Relaxed structures: SnGeSi4

A uniaxial stress strained SnGeSi4 along [0001]. Positive strain is tensile. The atoms and the rest of the lattice relaxed, so that the only stress is the imposed one.

SnGeSi4 (P3m1), relaxed in LDA (CP2K):
{"group": "P3m1", "cell": {"a": 3.95, "c": 19.438}, "sites": [["Ge", "1b", "1/3", "2/3", 0.2896], ["Ge", "1b", "1/3", "2/3", 0.4135], ["Si", "1a", 0, 0, 0.2503], ["Si", "1a", 0, 0, 0.635], ["Si", "1a", 0, 0, 0.7553], ["Si", "1b", "1/3", "2/3", 0.7921], ["Si", "1b", "1/3", "2/3", 0.9124], ["Si", "1c", "2/3", "1/3", 0.0689], ["Si", "1c", "2/3", "1/3", 0.5982], ["Si", "1c", "2/3", "1/3", 0.9493], ["Sn", "1a", 0, 0, 0.1189], ["Sn", "1c", "2/3", "1/3", 0.4666]]}

SnGeSi4 (P3m1), -1.6% uniaxial strain along [0001], relaxed in r2SCAN (our DFT code):
{"group": "P3m1", "cell": {"a": 4.012, "c": 19.407}, "sites": [["Ge", "1b", "1/3", "2/3", 0.289], ["Ge", "1b", "1/3", "2/3", 0.4137], ["Si", "1a", 0, 0, 0.2508], ["Si", "1a", 0, 0, 0.6351], ["Si", "1a", 0, 0, 0.7557], ["Si", "1b", "1/3", "2/3", 0.7919], ["Si", "1b", "1/3", "2/3", 0.9125], ["Si", "1c", "2/3", "1/3", 0.0685], ["Si", "1c", "2/3", "1/3", 0.5992], ["Si", "1c", "2/3", "1/3", 0.9487], ["Sn", "1a", 0, 0, 0.1183], ["Sn", "1c", "2/3", "1/3", 0.4666]]}

SnGeSi4 (P3m1), -1.6% uniaxial strain along [0001], relaxed in PBEsol (our DFT code):
{"group": "P3m1", "cell": {"a": 4.001, "c": 19.362}, "sites": [["Ge", "1b", "1/3", "2/3", 0.2886], ["Ge", "1b", "1/3", "2/3", 0.4136], ["Si", "1a", 0, 0, 0.2502], ["Si", "1a", 0, 0, 0.6357], ["Si", "1a", 0, 0, 0.7564], ["Si", "1b", "1/3", "2/3", 0.7915], ["Si", "1b", "1/3", "2/3", 0.9122], ["Si", "1c", "2/3", "1/3", 0.0676], ["Si", "1c", "2/3", "1/3", 0.6005], ["Si", "1c", "2/3", "1/3", 0.9477], ["Sn", "1a", 0, 0, 0.1179], ["Sn", "1c", "2/3", "1/3", 0.468]]}

SnGeSi4 (P3m1), -1.6% uniaxial strain along [0001], relaxed in HSE06 (our DFT code):
{"group": "P3m1", "cell": {"a": 4.011, "c": 19.391}, "sites": [["Ge", "1b", "1/3", "2/3", 0.289], ["Ge", "1b", "1/3", "2/3", 0.414], ["Si", "1a", 0, 0, 0.2507], ["Si", "1a", 0, 0, 0.635], ["Si", "1a", 0, 0, 0.7556], ["Si", "1b", "1/3", "2/3", 0.792], ["Si", "1b", "1/3", "2/3", 0.9126], ["Si", "1c", "2/3", "1/3", 0.0687], ["Si", "1c", "2/3", "1/3", 0.5989], ["Si", "1c", "2/3", "1/3", 0.9488], ["Sn", "1a", 0, 0, 0.1183], ["Sn", "1c", "2/3", "1/3", 0.4665]]}

SnGeSi4 (P3m1), -1.6% uniaxial strain along [0001], relaxed in LDA (CP2K):
{"group": "P3m1", "cell": {"a": 3.962, "c": 19.126}, "sites": [["Ge", "1b", "1/3", "2/3", 0.2892], ["Ge", "1b", "1/3", "2/3", 0.414], ["Si", "1a", 0, 0, 0.2507], ["Si", "1a", 0, 0, 0.6345], ["Si", "1a", 0, 0, 0.7557], ["Si", "1b", "1/3", "2/3", 0.7916], ["Si", "1b", "1/3", "2/3", 0.9128], ["Si", "1c", "2/3", "1/3", 0.0693], ["Si", "1c", "2/3", "1/3", 0.5986], ["Si", "1c", "2/3", "1/3", 0.9488], ["Sn", "1a", 0, 0, 0.1185], ["Sn", "1c", "2/3", "1/3", 0.4662]]}

SnGeSi4 (P3m1), -0.8% uniaxial strain along [0001], relaxed in r2SCAN (our DFT code):
{"group": "P3m1", "cell": {"a": 4.006, "c": 19.565}, "sites": [["Ge", "1b", "1/3", "2/3", 0.2892], ["Ge", "1b", "1/3", "2/3", 0.4135], ["Si", "1a", 0, 0, 0.2505], ["Si", "1a", 0, 0, 0.6353], ["Si", "1a", 0, 0, 0.7555], ["Si", "1b", "1/3", "2/3", 0.7921], ["Si", "1b", "1/3", "2/3", 0.9123], ["Si", "1c", "2/3", "1/3", 0.0682], ["Si", "1c", "2/3", "1/3", 0.599], ["Si", "1c", "2/3", "1/3", 0.9489], ["Sn", "1a", 0, 0, 0.1185], ["Sn", "1c", "2/3", "1/3", 0.4668]]}

SnGeSi4 (P3m1), -0.8% uniaxial strain along [0001], relaxed in PBEsol (our DFT code):
{"group": "P3m1", "cell": {"a": 3.995, "c": 19.519}, "sites": [["Ge", "1b", "1/3", "2/3", 0.2888], ["Ge", "1b", "1/3", "2/3", 0.4133], ["Si", "1a", 0, 0, 0.25], ["Si", "1a", 0, 0, 0.6359], ["Si", "1a", 0, 0, 0.7561], ["Si", "1b", "1/3", "2/3", 0.7918], ["Si", "1b", "1/3", "2/3", 0.912], ["Si", "1c", "2/3", "1/3", 0.0674], ["Si", "1c", "2/3", "1/3", 0.6003], ["Si", "1c", "2/3", "1/3", 0.948], ["Sn", "1a", 0, 0, 0.1181], ["Sn", "1c", "2/3", "1/3", 0.4682]]}

SnGeSi4 (P3m1), -0.8% uniaxial strain along [0001], relaxed in HSE06 (our DFT code):
{"group": "P3m1", "cell": {"a": 4.005, "c": 19.549}, "sites": [["Ge", "1b", "1/3", "2/3", 0.2892], ["Ge", "1b", "1/3", "2/3", 0.4138], ["Si", "1a", 0, 0, 0.2504], ["Si", "1a", 0, 0, 0.6352], ["Si", "1a", 0, 0, 0.7554], ["Si", "1b", "1/3", "2/3", 0.7922], ["Si", "1b", "1/3", "2/3", 0.9124], ["Si", "1c", "2/3", "1/3", 0.0684], ["Si", "1c", "2/3", "1/3", 0.5987], ["Si", "1c", "2/3", "1/3", 0.9491], ["Sn", "1a", 0, 0, 0.1185], ["Sn", "1c", "2/3", "1/3", 0.4667]]}

SnGeSi4 (P3m1), -0.8% uniaxial strain along [0001], relaxed in LDA (CP2K):
{"group": "P3m1", "cell": {"a": 3.956, "c": 19.282}, "sites": [["Ge", "1b", "1/3", "2/3", 0.2894], ["Ge", "1b", "1/3", "2/3", 0.4138], ["Si", "1a", 0, 0, 0.2505], ["Si", "1a", 0, 0, 0.6348], ["Si", "1a", 0, 0, 0.7555], ["Si", "1b", "1/3", "2/3", 0.7919], ["Si", "1b", "1/3", "2/3", 0.9126], ["Si", "1c", "2/3", "1/3", 0.0691], ["Si", "1c", "2/3", "1/3", 0.5984], ["Si", "1c", "2/3", "1/3", 0.9491], ["Sn", "1a", 0, 0, 0.1187], ["Sn", "1c", "2/3", "1/3", 0.4664]]}

SnGeSi4 (P3m1), +0.8% uniaxial strain along [0001], relaxed in r2SCAN (our DFT code):
{"group": "P3m1", "cell": {"a": 3.995, "c": 19.881}, "sites": [["Ge", "1b", "1/3", "2/3", 0.2895], ["Ge", "1b", "1/3", "2/3", 0.413], ["Si", "1a", 0, 0, 0.2501], ["Si", "1a", 0, 0, 0.6358], ["Si", "1a", 0, 0, 0.7552], ["Si", "1b", "1/3", "2/3", 0.7926], ["Si", "1b", "1/3", "2/3", 0.9119], ["Si", "1c", "2/3", "1/3", 0.0677], ["Si", "1c", "2/3", "1/3", 0.5987], ["Si", "1c", "2/3", "1/3", 0.9493], ["Sn", "1a", 0, 0, 0.1188], ["Sn", "1c", "2/3", "1/3", 0.4672]]}

SnGeSi4 (P3m1), +0.8% uniaxial strain along [0001], relaxed in PBEsol (our DFT code):
{"group": "P3m1", "cell": {"a": 3.982, "c": 19.834}, "sites": [["Ge", "1b", "1/3", "2/3", 0.2892], ["Ge", "1b", "1/3", "2/3", 0.4128], ["Si", "1a", 0, 0, 0.2495], ["Si", "1a", 0, 0, 0.6364], ["Si", "1a", 0, 0, 0.7557], ["Si", "1b", "1/3", "2/3", 0.7924], ["Si", "1b", "1/3", "2/3", 0.9117], ["Si", "1c", "2/3", "1/3", 0.067], ["Si", "1c", "2/3", "1/3", 0.5998], ["Si", "1c", "2/3", "1/3", 0.9485], ["Sn", "1a", 0, 0, 0.1185], ["Sn", "1c", "2/3", "1/3", 0.4685]]}

SnGeSi4 (P3m1), +0.8% uniaxial strain along [0001], relaxed in HSE06 (our DFT code):
{"group": "P3m1", "cell": {"a": 3.994, "c": 19.864}, "sites": [["Ge", "1b", "1/3", "2/3", 0.2896], ["Ge", "1b", "1/3", "2/3", 0.4133], ["Si", "1a", 0, 0, 0.25], ["Si", "1a", 0, 0, 0.6357], ["Si", "1a", 0, 0, 0.7551], ["Si", "1b", "1/3", "2/3", 0.7927], ["Si", "1b", "1/3", "2/3", 0.912], ["Si", "1c", "2/3", "1/3", 0.0679], ["Si", "1c", "2/3", "1/3", 0.5984], ["Si", "1c", "2/3", "1/3", 0.9495], ["Sn", "1a", 0, 0, 0.1188], ["Sn", "1c", "2/3", "1/3", 0.4671]]}

SnGeSi4 (P3m1), +0.8% uniaxial strain along [0001], relaxed in LDA (CP2K):
{"group": "P3m1", "cell": {"a": 3.945, "c": 19.593}, "sites": [["Ge", "1b", "1/3", "2/3", 0.2897], ["Ge", "1b", "1/3", "2/3", 0.4133], ["Si", "1a", 0, 0, 0.2501], ["Si", "1a", 0, 0, 0.6352], ["Si", "1a", 0, 0, 0.7551], ["Si", "1b", "1/3", "2/3", 0.7924], ["Si", "1b", "1/3", "2/3", 0.9122], ["Si", "1c", "2/3", "1/3", 0.0687], ["Si", "1c", "2/3", "1/3", 0.598], ["Si", "1c", "2/3", "1/3", 0.9496], ["Sn", "1a", 0, 0, 0.119], ["Sn", "1c", "2/3", "1/3", 0.4667]]}

SnGeSi4 (P3m1), +1.6% uniaxial strain along [0001], relaxed in r2SCAN (our DFT code):
{"group": "P3m1", "cell": {"a": 3.99, "c": 20.038}, "sites": [["Ge", "1b", "1/3", "2/3", 0.2897], ["Ge", "1b", "1/3", "2/3", 0.4128], ["Si", "1a", 0, 0, 0.2499], ["Si", "1a", 0, 0, 0.6361], ["Si", "1a", 0, 0, 0.7551], ["Si", "1b", "1/3", "2/3", 0.7928], ["Si", "1b", "1/3", "2/3", 0.9117], ["Si", "1c", "2/3", "1/3", 0.0675], ["Si", "1c", "2/3", "1/3", 0.5986], ["Si", "1c", "2/3", "1/3", 0.9495], ["Sn", "1a", 0, 0, 0.1189], ["Sn", "1c", "2/3", "1/3", 0.4674]]}

SnGeSi4 (P3m1), +1.6% uniaxial strain along [0001], relaxed in PBEsol (our DFT code):
{"group": "P3m1", "cell": {"a": 3.976, "c": 19.991}, "sites": [["Ge", "1b", "1/3", "2/3", 0.2893], ["Ge", "1b", "1/3", "2/3", 0.4126], ["Si", "1a", 0, 0, 0.2493], ["Si", "1a", 0, 0, 0.6367], ["Si", "1a", 0, 0, 0.7556], ["Si", "1b", "1/3", "2/3", 0.7927], ["Si", "1b", "1/3", "2/3", 0.9115], ["Si", "1c", "2/3", "1/3", 0.0667], ["Si", "1c", "2/3", "1/3", 0.5997], ["Si", "1c", "2/3", "1/3", 0.9487], ["Sn", "1a", 0, 0, 0.1186], ["Sn", "1c", "2/3", "1/3", 0.4687]]}

SnGeSi4 (P3m1), +1.6% uniaxial strain along [0001], relaxed in HSE06 (our DFT code):
{"group": "P3m1", "cell": {"a": 3.989, "c": 20.022}, "sites": [["Ge", "1b", "1/3", "2/3", 0.2897], ["Ge", "1b", "1/3", "2/3", 0.4132], ["Si", "1a", 0, 0, 0.2498], ["Si", "1a", 0, 0, 0.6359], ["Si", "1a", 0, 0, 0.7549], ["Si", "1b", "1/3", "2/3", 0.7929], ["Si", "1b", "1/3", "2/3", 0.9118], ["Si", "1c", "2/3", "1/3", 0.0677], ["Si", "1c", "2/3", "1/3", 0.5982], ["Si", "1c", "2/3", "1/3", 0.9496], ["Sn", "1a", 0, 0, 0.1189], ["Sn", "1c", "2/3", "1/3", 0.4672]]}

SnGeSi4 (P3m1), +1.6% uniaxial strain along [0001], relaxed in LDA (CP2K):
{"group": "P3m1", "cell": {"a": 3.939, "c": 19.748}, "sites": [["Ge", "1b", "1/3", "2/3", 0.2899], ["Ge", "1b", "1/3", "2/3", 0.4131], ["Si", "1a", 0, 0, 0.2499], ["Si", "1a", 0, 0, 0.6355], ["Si", "1a", 0, 0, 0.7549], ["Si", "1b", "1/3", "2/3", 0.7926], ["Si", "1b", "1/3", "2/3", 0.912], ["Si", "1c", "2/3", "1/3", 0.0685], ["Si", "1c", "2/3", "1/3", 0.5978], ["Si", "1c", "2/3", "1/3", 0.9498], ["Sn", "1a", 0, 0, 0.1191], ["Sn", "1c", "2/3", "1/3", 0.4669]]}

SnGeSi4 (P3m1), +1.6% uniaxial strain along [0001], other dimensions held, relaxed in r2SCAN (our DFT code):
{"group": "P3m1", "cell": {"a": 4.001, "c": 20.038}, "sites": [["Ge", "1b", "1/3", "2/3", 0.2897], ["Ge", "1b", "1/3", "2/3", 0.4129], ["Si", "1a", 0, 0, 0.2499], ["Si", "1a", 0, 0, 0.636], ["Si", "1a", 0, 0, 0.7551], ["Si", "1b", "1/3", "2/3", 0.7928], ["Si", "1b", "1/3", "2/3", 0.9118], ["Si", "1c", "2/3", "1/3", 0.0676], ["Si", "1c", "2/3", "1/3", 0.5985], ["Si", "1c", "2/3", "1/3", 0.9495], ["Sn", "1a", 0, 0, 0.1188], ["Sn", "1c", "2/3", "1/3", 0.4672]]}

SnGeSi4 (P3m1), +1.6% uniaxial strain along [0001], other dimensions held, relaxed in PBEsol (our DFT code):
{"group": "P3m1", "cell": {"a": 3.989, "c": 19.991}, "sites": [["Ge", "1b", "1/3", "2/3", 0.2893], ["Ge", "1b", "1/3", "2/3", 0.4127], ["Si", "1a", 0, 0, 0.2494], ["Si", "1a", 0, 0, 0.6366], ["Si", "1a", 0, 0, 0.7556], ["Si", "1b", "1/3", "2/3", 0.7926], ["Si", "1b", "1/3", "2/3", 0.9116], ["Si", "1c", "2/3", "1/3", 0.0669], ["Si", "1c", "2/3", "1/3", 0.5996], ["Si", "1c", "2/3", "1/3", 0.9487], ["Sn", "1a", 0, 0, 0.1185], ["Sn", "1c", "2/3", "1/3", 0.4685]]}

SnGeSi4 (P3m1), +1.6% uniaxial strain along [0001], other dimensions held, relaxed in HSE06 (our DFT code):
{"group": "P3m1", "cell": {"a": 4.0, "c": 20.022}, "sites": [["Ge", "1b", "1/3", "2/3", 0.2897], ["Ge", "1b", "1/3", "2/3", 0.4133], ["Si", "1a", 0, 0, 0.2499], ["Si", "1a", 0, 0, 0.6359], ["Si", "1a", 0, 0, 0.755], ["Si", "1b", "1/3", "2/3", 0.7929], ["Si", "1b", "1/3", "2/3", 0.9119], ["Si", "1c", "2/3", "1/3", 0.0678], ["Si", "1c", "2/3", "1/3", 0.5983], ["Si", "1c", "2/3", "1/3", 0.9496], ["Sn", "1a", 0, 0, 0.1188], ["Sn", "1c", "2/3", "1/3", 0.4671]]}

SnGeSi4 (P3m1), +1.6% uniaxial strain along [0001], other dimensions held, relaxed in LDA (CP2K):
{"group": "P3m1", "cell": {"a": 3.95, "c": 19.748}, "sites": [["Ge", "1b", "1/3", "2/3", 0.2898], ["Ge", "1b", "1/3", "2/3", 0.4132], ["Si", "1a", 0, 0, 0.2499], ["Si", "1a", 0, 0, 0.6354], ["Si", "1a", 0, 0, 0.755], ["Si", "1b", "1/3", "2/3", 0.7926], ["Si", "1b", "1/3", "2/3", 0.9121], ["Si", "1c", "2/3", "1/3", 0.0686], ["Si", "1c", "2/3", "1/3", 0.5978], ["Si", "1c", "2/3", "1/3", 0.9498], ["Sn", "1a", 0, 0, 0.119], ["Sn", "1c", "2/3", "1/3", 0.4667]]}
